Relaxed structures: Y2Au4ZnGa3

One point defect at a time was put into Y2Au4ZnGa3: Ga vacancy (5-fold site); Au vacancy (site 3 of 3). The perfect cell has 30 atoms. Its lattice was held, and the atoms relaxed.

Y2Au4ZnGa3 (P-4m2), relaxed in r2SCAN:
{"group": "P-4m2", "cell": {"a": 4.291, "c": 10.591}, "sites": [["Au", "1a", 0, 0, 0], ["Au", "1b", 0.5, 0.5, 0], ["Au", "2g", 0, 0.5, 0.3659], ["Ga", "1d", 0, 0, 0.5], ["Ga", "2g", 0, 0.5, 0.1347], ["Y", "2g", 0, 0.5, 0.7493], ["Zn", "1c", 0.5, 0.5, 0.5]]}

Y2Au4ZnGa3 (P-4m2), relaxed in PBEsol:
{"group": "P-4m2", "cell": {"a": 4.255, "c": 10.565}, "sites": [["Au", "1a", 0, 0, 0], ["Au", "1b", 0.5, 0.5, 0], ["Au", "2g", 0, 0.5, 0.3655], ["Ga", "1d", 0, 0, 0.5], ["Ga", "2g", 0, 0.5, 0.1352], ["Y", "2g", 0, 0.5, 0.7488], ["Zn", "1c", 0.5, 0.5, 0.5]]}

A neutral Ga vacancy (5-fold site) in Y2Au4ZnGa3 (P-4m2), 30-atom cell, relaxed in r2SCAN:
29
Lattice="4.2909 4.2909 0 -4.2909 8.5817 0 0 0 10.5907" pbc="T T T"
Au -2.145 6.436 0.023
Au 0 8.582 0.045
Ga 2.145 4.291 1.338
Ga -2.114 4.277 1.399
Ga -2.176 8.596 1.399
Y 0 2.145 2.601
Y -0.044 6.496 2.666
Y 0.044 10.668 2.666
Au 2.145 4.291 3.823
Au -2.092 4.23 3.882
Au -2.199 8.643 3.882
Zn -2.145 6.436 5.271
Ga 0 8.582 5.272
Ga -0.03 0.131 5.376
Zn 1.973 2.18 5.391
Ga 0.03 4.16 5.376
Zn 2.318 6.402 5.391
Au 0.042 6.412 6.676
Au -0.042 10.752 6.676
Au 0 2.145 7.229
Y -2.123 8.557 7.931
Y 2.123 8.607 7.931
Y 2.145 4.291 7.959
Ga 0.03 6.414 9.184
Ga -0.03 10.749 9.184
Au -0.004 0.149 10.414
Au 2.003 2.143 10.448
Au 0.004 4.142 10.414
Au 2.288 6.439 10.448

A neutral Ga vacancy (5-fold site) in Y2Au4ZnGa3 (P-4m2), 30-atom cell, relaxed in PBEsol:
29
Lattice="4.2547 4.2547 0 -4.2547 8.5095 0 0 0 10.5648" pbc="T T T"
Au -2.127 6.382 0.021
Au 0 8.509 0.042
Ga 2.127 4.255 1.334
Ga -2.079 4.229 1.389
Ga -2.175 8.535 1.389
Y 0 2.127 2.597
Y -0.045 6.444 2.641
Y 0.045 10.575 2.641
Au 2.127 4.255 3.821
Au -2.063 4.182 3.866
Au -2.192 8.583 3.866
Zn -2.127 6.382 5.243
Ga 0 8.509 5.246
Ga -0.027 0.176 5.4
Zn 1.913 2.159 5.416
Ga 0.027 4.079 5.4
Zn 2.342 6.35 5.416
Au 0.051 6.347 6.644
Au -0.051 10.672 6.644
Au 0 2.127 7.382
Y 2.127 4.255 7.933
Y -2.081 8.465 7.9
Y 2.081 8.554 7.9
Ga 0.021 6.366 9.144
Ga -0.021 10.653 9.144
Au -0.007 0.16 10.349
Au 0.007 4.095 10.349
Au 1.986 2.129 10.393
Au 2.268 6.38 10.393

A neutral Au vacancy (site 3 of 3) in Y2Au4ZnGa3 (P-4m2), 30-atom cell, relaxed in r2SCAN:
29
Lattice="4.2909 4.2909 0 -4.2909 8.5817 0 0 0 10.5907" pbc="T T T"
Au -2.145 6.436 0.013
Au 0 8.582 0.041
Ga -2.108 4.272 1.425
Ga -2.183 8.6 1.425
Ga 2.145 4.291 1.452
Y 0 2.145 2.639
Y -0.034 6.477 2.629
Y 0.034 10.686 2.629
Au -2.101 4.235 3.911
Au -2.19 8.637 3.911
Au 2.145 4.291 3.958
Zn -2.145 6.436 5.32
Ga 0 8.582 5.297
Ga 0.002 0.213 5.449
Ga -0.002 4.078 5.449
Zn 1.82 2.141 5.517
Zn 2.471 6.441 5.517
Au 0.108 6.377 6.646
Au -0.108 10.787 6.646
Y 2.145 4.291 7.933
Y -2.111 8.532 7.95
Y 2.111 8.632 7.95
Ga 0 2.145 8.702
Ga 0.014 6.444 9.153
Ga -0.014 10.719 9.153
Au -0.019 0.081 10.48
Au 2.07 2.16 10.528
Au 0.019 4.21 10.48
Au 2.221 6.421 10.528

A neutral Au vacancy (site 3 of 3) in Y2Au4ZnGa3 (P-4m2), 30-atom cell, relaxed in PBEsol:
29
Lattice="4.2547 4.2547 0 -4.2547 8.5095 0 0 0 10.5648" pbc="T T T"
Au -2.127 6.382 0.023
Au 0 8.509 0.054
Ga -2.082 4.229 1.427
Ga 2.127 4.255 1.447
Ga -2.173 8.535 1.427
Y 0 2.127 2.642
Y -0.032 6.42 2.632
Y 0.032 10.599 2.632
Au -2.071 4.187 3.903
Au 2.127 4.255 3.95
Au -2.184 8.578 3.903
Zn -2.127 6.382 5.294
Ga 0 8.509 5.278
Ga -0.001 0.225 5.47
Zn 1.817 2.127 5.522
Ga 0.001 4.03 5.47
Zn 2.438 6.382 5.522
Au 0.094 6.326 6.639
Au -0.094 10.693 6.639
Y 2.127 4.255 7.91
Y -2.078 8.448 7.927
Y 2.078 8.571 7.927
Ga 0 2.127 8.595
Ga 0.013 6.388 9.133
Ga -0.013 10.631 9.133
Au -0.02 0.095 10.439
Au 0.02 4.159 10.439
Au 2.04 2.142 10.48
Au 2.215 6.368 10.48
